Relaxed structures: C12H10P2Te2

Hydrostatic pressure was applied to C12H10P2Te2. The atoms and the lattice relaxed at each pressure.

C12H10P2Te2 (P1), relaxed in rVV10:
26
Lattice="4.4576 0.0375 -0.5343 -1.2569 9.1179 -0.3256 -1.1364 -4.1179 8.757" pbc="T T T"
C 3.2 1.743 -0.225
C 1.664 3.939 0.565
C 0.847 5.031 0.916
C 2.772 1.876 1.108
P -0.055 6.255 1.292
C 2.016 2.963 1.544
Te 3.393 0.141 2.207
C 1.569 3.106 2.976
H 0.494 3.34 2.988
H 2.22 5.17 3.289
H 1.677 2.134 3.485
C 2.332 4.185 3.759
H 0.411 6.696 3.914
H -1.054 3.916 4.347
H 1.95 4.248 4.79
H 0.371 -1.571 5.108
C 1.243 -2.227 5.234
H -0.357 5.933 5.322
H 2.583 -0.595 5.751
P 0.172 1.782 5.998
H 3.197 -2.196 6.174
C 2.286 -1.575 6.153
C 0.618 0.673 7.013
C 1.792 -1.412 7.566
Te 1.767 4.849 7.94
C 0.99 -0.302 7.957

C12H10P2Te2 (P1), at 2 GPa, relaxed in rVV10:
26
Lattice="4.1522 -0.007 -0.5319 -1.2555 9.0171 -0.2832 -1.0453 -4.0284 8.4972" pbc="T T T"
C 2.962 1.654 -0.237
C 1.517 3.891 0.576
C 0.733 5 0.923
C 2.543 1.786 1.096
P -0.146 6.245 1.282
C 1.837 2.897 1.542
Te 3.098 0.023 2.176
C 1.392 3.044 2.968
H 0.309 3.232 2.972
H 1.97 5.132 3.224
H 1.541 2.086 3.491
C 2.103 4.167 3.726
H 0.368 6.578 3.732
H -0.975 3.98 4.34
H 1.701 4.251 4.748
H 0.32 -1.561 4.838
C 1.186 -2.216 4.996
H -0.42 5.858 5.145
H 2.5 -0.567 5.51
P 0.051 1.834 5.805
H 3.117 -2.164 5.948
C 2.207 -1.546 5.912
C 0.566 0.72 6.778
C 1.701 -1.384 7.313
C 0.935 -0.259 7.712
Te 1.492 4.696 7.674

C12H10P2Te2 (P1), at 6 GPa, relaxed in rVV10:
26
Lattice="3.8571 -0.0504 -0.5215 -1.2534 8.8844 -0.2254 -0.9429 -3.9086 8.231" pbc="T T T"
C 2.721 1.553 -0.244
C 1.394 3.857 0.593
C 0.659 4.989 0.945
C 2.296 1.692 1.081
P -0.244 6.226 1.288
C 1.657 2.832 1.539
Te 2.748 -0.093 2.159
C 1.221 2.973 2.96
H 0.135 3.121 2.964
H 1.754 5.065 3.138
H 1.408 2.029 3.494
H 0.357 6.396 3.604
C 1.89 4.13 3.685
H -0.896 4.01 4.316
H 0.303 -1.542 4.551
H 1.471 4.256 4.695
C 1.151 -2.195 4.778
H -0.475 5.783 5.034
H 2.442 -0.532 5.26
C 2.152 -1.501 5.679
P -0.083 1.918 5.661
H -0.801 -2.066 6.266
C 0.564 0.806 6.552
C 1.636 -1.333 7.066
Te 1.205 4.54 7.426
C 0.926 -0.181 7.471
